Tetragonal CoCu4 from first principles

This crystal was derived from CoPt4 (I4/m) by replacing Pt by Cu.

Method
PBEsol: plane-wave DFT (VASP), gave the structure
PET-OMat-S: machine-learned potential, relaxed for itself
mBEEF: meta-GGA DFT (VASP), at the PBEsol geometry

Computing times, on virtual CPUs of a shared AMD EPYC server
Method | k-points | One run
PBEsol (VASP) | 10×10×10 | not given
mBEEF (VASP) | 10×10×10 | not given
PET-OMat-S | n/a | under 1 s on 1 CPU
PBEsol+DMFT (w2dynamics) | 14×14×14 | 8.3 min on 8 CPUs
One run is the wall time to compute the 5-atom cell from scratch, at fixed geometry with those k-points, plus any analysis of its bands, orbitals and charges, which differs between methods. DMFT's k-points and times are for primitive cells, which can have fewer atoms, and one run covers its bands and all the iterations of its loop.

The anisotropy is the energy with the spins across an axis, as a mean over such directions, less that with them along it. Here that axis is the crystal's main axis of symmetry. It is the spin-orbit part alone, with no dipolar or shape energy, for a perfectly ordered crystal at 0 K, from the magnetic force theorem on a finer k-mesh than the one listed (in the first method, 21×21×21). In tests on 17 metals, PBEsol gave the measured sign for 16, but came within a factor of two for only 10. mBEEF is a meta-GGA that was fitted to molecules, solids and adsorption together. Bulk CoCu4 was computed with parallel spins. At its relaxed geometry under PBEsol, the lower of two antiparallel starts ends about 35 meV per magnetic atom lower, so the moment, gap and stability given are not the ground state's.

Structure
data_CoCu4
_symmetry_space_group_name_H-M 'I4/m'
_symmetry_Int_Tables_number 87
_cell_length_a 5.591
_cell_length_b 5.591
_cell_length_c 3.57
_cell_angle_alpha 90
_cell_angle_beta 90
_cell_angle_gamma 90
loop_
_atom_site_label
_atom_site_fract_x
_atom_site_fract_y
_atom_site_fract_z
Co1 0 0 0
Cu1 0.2015 0.3991 0

Properties
Property | PBEsol | PET-OMat-S | mBEEF
Formation energy (eV/atom) | 0.138 | 0.130 | n/a
Spin moment per atom (μB) | 0.27 | n/a | 0.38
Volume per atom (Å³) | 11.16 | 11.61 | n/a
Magnetocrystalline anisotropy (positive for an easy axis), in meV/atom | 0.043 | n/a | n/a

It has no band gap in PBEsol, and the states at the Fermi level are mainly Co d and Cu d. Dynamical mean-field theory (PBEsol+DMFT in w2dynamics; U = 7.3 eV and J = 0.88 eV on Co d) describes the paramagnet at 600 K. Such results depend on U and J. The paramagnet is a metal whose quasiparticles are damped, so its mass enhancement is rough. It has a mass enhancement of 3.2 and unscreened d moments of up to 1.1 μB.

Stability
At 0 K, PET-OMat-S finds no imaginary vibration in a supercell of 40 atoms. In PBEsol it is unstable against its elements.